Relaxed structures: HfWSiPd

Hydrostatic pressure was applied to HfWSiPd. The atoms and the lattice relaxed at each pressure.

HfWSiPd (Pmmm), at 2.5 GPa, relaxed in PBE:
{"group": "Pmmm", "cell": {"a": 3.47, "b": 4.212, "c": 4.36}, "sites": [["Hf", "1a", 0, 0, 0], ["Pd", "1f", 0.5, 0.5, 0], ["Si", "1g", 0, 0.5, 0.5], ["W", "1d", 0.5, 0, 0.5]]}

HfWSiPd (Pmmm), at 5 GPa, relaxed in PBE:
{"group": "Pmmm", "cell": {"a": 3.453, "b": 4.199, "c": 4.34}, "sites": [["Hf", "1a", 0, 0, 0], ["Pd", "1f", 0.5, 0.5, 0], ["Si", "1g", 0, 0.5, 0.5], ["W", "1d", 0.5, 0, 0.5]]}

HfWSiPd (Pmmm), at 10 GPa, relaxed in PBE:
{"group": "Pmmm", "cell": {"a": 3.422, "b": 4.175, "c": 4.303}, "sites": [["Hf", "1a", 0, 0, 0], ["Pd", "1f", 0.5, 0.5, 0], ["Si", "1g", 0, 0.5, 0.5], ["W", "1d", 0.5, 0, 0.5]]}
